Trigonal HfWB from first principles

This crystal was modelled from HfWC (P3m1; itself made from Ta2C by substitution) by replacing C by B.

How was it computed?
We optimised the atoms and lattice with plane-wave PBEsol in VASP, keeping the symmetry. For comparison we relaxed it with the machine-learned potential PET-OMat-S.

Computing times, on virtual CPUs of a shared Intel Xeon server
Method | k-points | One run
PBEsol (VASP) | 13×13×7 | 29 s on 1 CPU
r2SCAN (VASP) | 13×13×7 | 1.9 min on 1 CPU
PET-OMat-S | n/a | under 1 s on 1 CPU
One run is the wall time to compute the 3-atom cell from scratch, at fixed geometry with those k-points, plus any analysis of its bands, orbitals and charges, which differs between methods.

PBEsol: This metal's shear constants change too much with the k-mesh or smearing to give. The Fermi velocity is from interpolated bands, which at times puts it 10 to 20% too low. The density of states is a broadened average over interpolated bands, and can be 20% or more from the value at the Fermi level itself.

What does the calculation predict?
Formation energy (eV/atom): PBEsol gives −0.234, PET-OMat-S gives −0.246
Volume per atom (Å³): PBEsol gives 14.41, PET-OMat-S gives 14.84
Bulk modulus (GPa): PBEsol gives 202, PET-OMat-S gives 186
Density of states at E_F (states/eV per atom): PBEsol gives 0.78
Highest phonon at Γ (cm⁻¹): PBEsol gives 656, PET-OMat-S gives 639
Mean Fermi velocity (10⁵ m/s): PBEsol gives 3.4

It has no band gap in PBEsol, and the states at the Fermi level are mainly W d and Hf d.

What is known of its stability?
At 0 K, PET-OMat-S finds no imaginary vibration in a supercell of 24 atoms.

Where are the atoms?
data_HfWB
_symmetry_space_group_name_H-M 'P3m1'
_symmetry_Int_Tables_number 156
_cell_length_a 3.141
_cell_length_b 3.141
_cell_length_c 5.059
_cell_angle_alpha 90
_cell_angle_beta 90
_cell_angle_gamma 120
loop_
_atom_site_label
_atom_site_fract_x
_atom_site_fract_y
_atom_site_fract_z
B1 0 0 0.0192
Hf1 0.3333 0.6667 0.7266
W1 0.6667 0.3333 0.2542